Relaxed structures: K4MnCl6

In K4MnCl6, one Cl atom in 18 was replaced by S, Br or I. All runs used one cell of 33 atoms, in which the atoms and the lattice relaxed.

K4MnCl6 (Im-3m), spin-polarized, relaxed in r2SCAN:
{"group": "Im-3m", "cell": {"a": 8.881}, "sites": [["Cl", "12e", 0, 0, 0.2879], ["K", "8c", 0.25, 0.25, 0.25], ["Mn", "2a", 0, 0, 0]]}

K4MnCl6 (Im-3m), spin-polarized, relaxed in PBEsol:
{"group": "Im-3m", "cell": {"a": 8.795}, "sites": [["Cl", "12e", 0, 0, 0.2871], ["K", "8c", 0.25, 0.25, 0.25], ["Mn", "2a", 0, 0, 0]]}

K4MnCl6 (Im-3m), spin-polarized, relaxed in r2SCAN+rVV10:
{"group": "Im-3m", "cell": {"a": 8.782}, "sites": [["Cl", "12e", 0, 0, 0.2906], ["K", "8c", 0.25, 0.25, 0.25], ["Mn", "2a", 0, 0, 0]]}

K4MnCl6 (Im-3m), spin-polarized, relaxed in HSE06:
{"group": "Im-3m", "cell": {"a": 8.955}, "sites": [["Cl", "12e", 0, 0, 0.2864], ["K", "8c", 0.25, 0.25, 0.25], ["Mn", "2a", 0, 0, 0]]}

S substituting for Cl in K4MnCl6 (Im-3m), 1 in 18, spin-polarized, relaxed in r2SCAN:
{"group": "Imm2", "cell": {"a": 8.91, "b": 26.665, "c": 8.846}, "sites": [["Cl", "2a", 0, 0, 0.7316], ["Cl", "4c", 0.2141, 0.5, 0.4964], ["Cl", "4d", 0, 0.094, 0.9973], ["Cl", "4d", 0, 0.2366, 0.0011], ["Cl", "4d", 0, 0.3324, 0.712], ["Cl", "4d", 0, 0.3332, 0.289], ["Cl", "4d", 0, 0.4289, 0.0002], ["Cl", "8e", 0.2129, 0.1671, 0.5007], ["K", "8e", 0.2487, 0.4164, 0.7487], ["K", "8e", 0.249, 0.4164, 0.2487], ["K", "8e", 0.2497, 0.2501, 0.2511], ["Mn", "2a", 0, 0, 0.0139], ["Mn", "4d", 0, 0.3329, 0.0001], ["S", "2a", 0, 0, 0.2657]]}

S substituting for Cl in K4MnCl6 (Im-3m), 1 in 18, spin-polarized, relaxed in PBEsol:
{"group": "Imm2", "cell": {"a": 8.834, "b": 26.361, "c": 8.763}, "sites": [["Cl", "2a", 0, 0, 0.7352], ["Cl", "4c", 0.2127, 0.5, 0.4961], ["Cl", "4d", 0, 0.0931, 0.9979], ["Cl", "4d", 0, 0.2367, 0], ["Cl", "4d", 0, 0.3327, 0.7127], ["Cl", "4d", 0, 0.3328, 0.288], ["Cl", "4d", 0, 0.4287, 0.0008], ["Cl", "8e", 0.2141, 0.167, 0.5006], ["K", "8e", 0.248, 0.4164, 0.2498], ["K", "8e", 0.2484, 0.4169, 0.749], ["K", "8e", 0.2498, 0.2498, 0.2501], ["Mn", "2a", 0, 0, 0.0137], ["Mn", "4d", 0, 0.3329, 0.9999], ["S", "2a", 0, 0, 0.2628]]}

S substituting for Cl in K4MnCl6 (Im-3m), 1 in 18, spin-polarized, relaxed in r2SCAN+rVV10:
{"group": "Imm2", "cell": {"a": 8.812, "b": 26.375, "c": 8.74}, "sites": [["Cl", "2a", 0, 0, 0.7285], ["Cl", "4c", 0.2114, 0.5, 0.4964], ["Cl", "4d", 0, 0.0948, 0.9968], ["Cl", "4d", 0, 0.2356, 0.003], ["Cl", "4d", 0, 0.3318, 0.7095], ["Cl", "4d", 0, 0.3337, 0.2919], ["Cl", "4d", 0, 0.4297, 0.999], ["Cl", "8e", 0.2102, 0.1671, 0.5007], ["K", "8e", 0.2483, 0.416, 0.7476], ["K", "8e", 0.2491, 0.4167, 0.2476], ["K", "8e", 0.2497, 0.2506, 0.2528], ["Mn", "2a", 0, 0, 0.0141], ["Mn", "4d", 0, 0.3329, 0.0003], ["S", "2a", 0, 0, 0.2688]]}

Br substituting for Cl in K4MnCl6 (Im-3m), 1 in 18, spin-polarized, relaxed in r2SCAN:
{"group": "Imm2", "cell": {"a": 8.907, "b": 26.722, "c": 8.891}, "sites": [["Br", "2a", 0, 0, 0.3054], ["Cl", "2a", 0, 0, 0.714], ["Cl", "4c", 0.2129, 0.5, 0.4987], ["Cl", "4d", 0, 0.0958, 0.9965], ["Cl", "4d", 0, 0.2372, 0.0085], ["Cl", "4d", 0, 0.3301, 0.713], ["Cl", "4d", 0, 0.3354, 0.289], ["Cl", "4d", 0, 0.4285, 0.9945], ["Cl", "8e", 0.2131, 0.1671, 0.5004], ["K", "8e", 0.2458, 0.4139, 0.7425], ["K", "8e", 0.2493, 0.0822, 0.7443], ["K", "8e", 0.2497, 0.2522, 0.2576], ["Mn", "2a", 0, 0, 0.9987], ["Mn", "4d", 0, 0.3329, 0.0011]]}

Br substituting for Cl in K4MnCl6 (Im-3m), 1 in 18, spin-polarized, relaxed in PBEsol:
{"group": "Imm2", "cell": {"a": 8.82, "b": 26.461, "c": 8.797}, "sites": [["Br", "2a", 0, 0, 0.3049], ["Cl", "2a", 0, 0, 0.7142], ["Cl", "4c", 0.2138, 0.5, 0.4989], ["Cl", "4d", 0, 0.0954, 0.997], ["Cl", "4d", 0, 0.2375, 0.0075], ["Cl", "4d", 0, 0.3303, 0.7135], ["Cl", "4d", 0, 0.3352, 0.2882], ["Cl", "4d", 0, 0.4282, 0.9951], ["Cl", "8e", 0.2139, 0.1671, 0.5004], ["K", "8e", 0.2459, 0.4141, 0.7432], ["K", "8e", 0.2494, 0.0824, 0.7449], ["K", "8e", 0.2497, 0.2519, 0.2566], ["Mn", "2a", 0, 0, 0.9985], ["Mn", "4d", 0, 0.3328, 0.001]]}

Br substituting for Cl in K4MnCl6 (Im-3m), 1 in 18, spin-polarized, relaxed in HSE06:
{"group": "Imm2", "cell": {"a": 8.985, "b": 26.955, "c": 8.964}, "sites": [["Br", "2a", 0, 0, 0.6992], ["Cl", "2a", 0, 0, 0.2875], ["Cl", "4c", 0.2146, 0.5, 0.5032], ["Cl", "4d", 0, 0.0953, 0.0062], ["Cl", "4d", 0, 0.2377, 0.9861], ["Cl", "4d", 0, 0.3289, 0.2843], ["Cl", "4d", 0, 0.3366, 0.7114], ["Cl", "4d", 0, 0.4279, 0.0081], ["Cl", "8e", 0.2147, 0.1672, 0.4986], ["K", "8e", 0.2461, 0.4134, 0.2595], ["K", "8e", 0.2494, 0.0817, 0.2581], ["K", "8e", 0.2497, 0.2533, 0.7376], ["Mn", "2a", 0, 0, 0.0037], ["Mn", "4d", 0, 0.3328, 0.998]]}

I substituting for Cl in K4MnCl6 (Im-3m), 1 in 18, spin-polarized, relaxed in r2SCAN:
{"group": "Imm2", "cell": {"a": 8.933, "b": 26.769, "c": 8.887}, "sites": [["Cl", "2a", 0, 0, 0.7119], ["Cl", "4c", 0.214, 0.5, 0.491], ["Cl", "4d", 0, 0.0968, 0.98], ["Cl", "4d", 0, 0.2372, 0.0442], ["Cl", "4d", 0, 0.3197, 0.7183], ["Cl", "4d", 0, 0.3436, 0.2958], ["Cl", "4d", 0, 0.4265, 0.9743], ["Cl", "8e", 0.2153, 0.1682, 0.5041], ["I", "2a", 0, 0, 0.3173], ["K", "8e", 0.2407, 0.4066, 0.7207], ["K", "8e", 0.2492, 0.0787, 0.7261], ["K", "8e", 0.2498, 0.2605, 0.2891], ["Mn", "2a", 0, 0, 0.9922], ["Mn", "4d", 0, 0.3318, 0.0057]]}

I substituting for Cl in K4MnCl6 (Im-3m), 1 in 18, spin-polarized, relaxed in PBEsol:
{"group": "Imm2", "cell": {"a": 8.853, "b": 26.545, "c": 8.802}, "sites": [["Cl", "2a", 0, 0, 0.2874], ["Cl", "4c", 0.2151, 0.5, 0.5074], ["Cl", "4d", 0, 0.096, 0.0164], ["Cl", "4d", 0, 0.2375, 0.9634], ["Cl", "4d", 0, 0.3218, 0.282], ["Cl", "4d", 0, 0.3418, 0.7064], ["Cl", "4d", 0, 0.4264, 0.0216], ["Cl", "8e", 0.2159, 0.168, 0.4966], ["I", "2a", 0, 0, 0.6817], ["K", "8e", 0.241, 0.4078, 0.2755], ["K", "8e", 0.2492, 0.0795, 0.2705], ["K", "8e", 0.2496, 0.2588, 0.7174], ["Mn", "2a", 0, 0, 0.0068], ["Mn", "4d", 0, 0.3319, 0.995]]}

I substituting for Cl in K4MnCl6 (Im-3m), 1 in 18, spin-polarized, relaxed in r2SCAN+rVV10 (doubtful: this method may have relaxed the cell to another structure than the given one):
{"group": "Imm2", "cell": {"a": 8.805, "b": 26.195, "c": 8.629}, "sites": [["Cl", "2a", 0, 0, 0.3046], ["Cl", "4c", 0.2129, 0.5, 0.5192], ["Cl", "4d", 0, 0.1021, 0.0471], ["Cl", "4d", 0, 0.2364, 0.9046], ["Cl", "4d", 0, 0.3068, 0.279], ["Cl", "4d", 0, 0.3542, 0.6856], ["Cl", "4d", 0, 0.4249, 0.0509], ["Cl", "8e", 0.2151, 0.1703, 0.4909], ["I", "2a", 0, 0, 0.6961], ["K", "8e", 0.2408, 0.3985, 0.3023], ["K", "8e", 0.2473, 0.2277, 0.1669], ["K", "8e", 0.2485, 0.425, 0.7971], ["Mn", "2a", 0, 0, 0.0202], ["Mn", "4d", 0, 0.3295, 0.9888]]}

I substituting for Cl in K4MnCl6 (Im-3m), 1 in 18, spin-polarized, relaxed in HSE06:
{"group": "Imm2", "cell": {"a": 9.015, "b": 27.032, "c": 8.976}, "sites": [["Cl", "2a", 0, 0, 0.2877], ["Cl", "4c", 0.2156, 0.5, 0.5091], ["Cl", "4d", 0, 0.0958, 0.0166], ["Cl", "4d", 0, 0.2377, 0.9626], ["Cl", "4d", 0, 0.3217, 0.2805], ["Cl", "4d", 0, 0.3419, 0.7071], ["Cl", "4d", 0, 0.4261, 0.022], ["Cl", "8e", 0.2166, 0.1681, 0.4958], ["I", "2a", 0, 0, 0.6839], ["K", "8e", 0.241, 0.4078, 0.2754], ["K", "8e", 0.249, 0.0795, 0.2709], ["K", "8e", 0.2494, 0.2587, 0.7167], ["Mn", "2a", 0, 0, 0.0085], ["Mn", "4d", 0, 0.3318, 0.9946]]}
